Relaxed structures: Cu5Zn4Sn

In Cu5Zn4Sn, every Sn atom was replaced by Al, Ga, Tl or Pb. Each began in the structure of Cu5Zn4Sn, and the atoms and the lattice relaxed within its symmetry.

Cu5Zn4Sn (P4/mmm), unstable to distortion according to a learned potential, relaxed in PBEsol:
{"group": "P4/mmm", "cell": {"a": 3.014, "c": 14.754}, "sites": [["Cu", "1a", 0, 0, 0], ["Cu", "2g", 0, 0, 0.1876], ["Cu", "2g", 0, 0, 0.371], ["Sn", "1d", 0.5, 0.5, 0.5], ["Zn", "2h", 0.5, 0.5, 0.0928], ["Zn", "2h", 0.5, 0.5, 0.2781]]}

Cu5Zn4Al (P4/mmm), relaxed in PBEsol:
{"group": "P4/mmm", "cell": {"a": 2.974, "c": 14.016}, "sites": [["Al", "1d", 0.5, 0.5, 0.5], ["Cu", "1a", 0, 0, 0], ["Cu", "2g", 0, 0, 0.199], ["Cu", "2g", 0, 0, 0.3993], ["Zn", "2h", 0.5, 0.5, 0.0996], ["Zn", "2h", 0.5, 0.5, 0.2982]]}

Cu5Zn4Ga (P4/mmm), unstable to distortion according to a learned potential, relaxed in PBEsol:
{"group": "P4/mmm", "cell": {"a": 2.98, "c": 14.02}, "sites": [["Cu", "1a", 0, 0, 0], ["Cu", "2g", 0, 0, 0.1986], ["Cu", "2g", 0, 0, 0.3975], ["Ga", "1d", 0.5, 0.5, 0.5], ["Zn", "2h", 0.5, 0.5, 0.0989], ["Zn", "2h", 0.5, 0.5, 0.2967]]}

Cu5Zn4Tl (P4/mmm), unstable to distortion according to a learned potential, relaxed in PBEsol:
{"group": "P4/mmm", "cell": {"a": 3.046, "c": 14.489}, "sites": [["Cu", "1a", 0, 0, 0], ["Cu", "2g", 0, 0, 0.1867], ["Cu", "2g", 0, 0, 0.3685], ["Tl", "1d", 0.5, 0.5, 0.5], ["Zn", "2h", 0.5, 0.5, 0.0926], ["Zn", "2h", 0.5, 0.5, 0.279]]}

Cu5Zn4Pb (P4/mmm), unstable to distortion according to a learned potential, relaxed in PBEsol:
{"group": "P4/mmm", "cell": {"a": 3.035, "c": 15.046}, "sites": [["Cu", "1a", 0, 0, 0], ["Cu", "2g", 0, 0, 0.1817], ["Cu", "2g", 0, 0, 0.3582], ["Pb", "1d", 0.5, 0.5, 0.5], ["Zn", "2h", 0.5, 0.5, 0.0903], ["Zn", "2h", 0.5, 0.5, 0.2723]]}

Cu5Zn4Ga (P4/mmm), held on the lattice of Cu5Zn4Sn, relaxed in r2SCAN:
{"group": "P4/mmm", "cell": {"a": 3.012, "c": 14.969}, "sites": [["Cu", "1a", 0, 0, 0], ["Cu", "2g", 0, 0, 0.1995], ["Cu", "2g", 0, 0, 0.3979], ["Ga", "1d", 0.5, 0.5, 0.5], ["Zn", "2h", 0.5, 0.5, 0.0994], ["Zn", "2h", 0.5, 0.5, 0.2972]]}

Cu5Zn4Ga (P4/mmm), held on the lattice of Cu5Zn4Sn, relaxed in PBEsol:
{"group": "P4/mmm", "cell": {"a": 3.015, "c": 14.743}, "sites": [["Cu", "1a", 0, 0, 0], ["Cu", "2g", 0, 0, 0.1989], ["Cu", "2g", 0, 0, 0.3969], ["Ga", "1d", 0.5, 0.5, 0.5], ["Zn", "2h", 0.5, 0.5, 0.0989], ["Zn", "2h", 0.5, 0.5, 0.2965]]}
